Orthorhombic VMoGe4 from first principles

VMoGe4 was derived from MoGe2 (I4/mmm) by making a 2 + 2 superlattice of Mo and V (110) planes.

Method
The geometry is from r2SCAN (our DFT code, 500 eV cutoff) under symmetry constraints. Values from the hybrid HSE06 (our DFT code) and PBEsol (our DFT code) follow a separate relaxation.

Computing times, on virtual CPUs of a shared AMD EPYC server
Method | k-points | One run
r2SCAN (our DFT code) | 7×7×3 | 47 s on 1 CPU
r2SCAN (VASP) | 7×7×3 | not given
PBEsol (our DFT code) | 7×7×3 | 34 s on 1 CPU
r2SCAN+SOC (our DFT code) | 7×7×3 | 2.4 min on 2 CPUs
HSE06 (our DFT code) | 7×7×3 | 95 s on 6 CPUs
One run is the wall time to compute the 12-atom cell from scratch, at fixed geometry with those k-points, plus any analysis of its bands, orbitals and charges, which differs between methods.

HSE06 tends to make a metal's bands too wide and its moments too large, so a GGA is often nearer to measurement. The density of states is a broadened average over interpolated bands, and can be 20% or more from the value at the Fermi level itself.

Structure
The crystal is orthorhombic (Cmme). Its primitive cell in POSCAR format:
VMoGe4
1.0
4.6539 0 0
-2.327 4.0969 0
0 0 9.2977
Ge V Mo
8 2 2
Direct
0.3392 0.6785 0.0023
0.3375 0.6751 0.4972
0.8392 0.6785 0.2477
0.8375 0.6751 0.7528
0.6608 0.3215 0.0023
0.6625 0.3249 0.4972
0.1608 0.3215 0.2477
0.1625 0.3249 0.7528
0 0 0.0007
0.5 0 0.2493
0 0 0.5006
0.5 0 0.7494

Properties
Formation energy (eV/atom): r2SCAN gives −0.092, HSE06 gives −0.155, PBEsol gives −0.239
Volume per atom (Å³): r2SCAN gives 14.77, HSE06 gives 14.56, PBEsol gives 14.57
Bulk modulus (GPa): PBEsol gives 164
Density of states within 0.4 eV of E_F (states/eV per atom): r2SCAN gives 0.35, HSE06 gives 0.29, PBEsol gives 0.37
Shear modulus (GPa): PBEsol gives 129
Debye temperature from elasticity (K): PBEsol gives 529

It has no band gap in r2SCAN, and the states at the Fermi level are mainly V d and Mo d. It has none in HSE06 either.

Stability
At 0 K, PBEsol finds no imaginary vibration at the zone centre.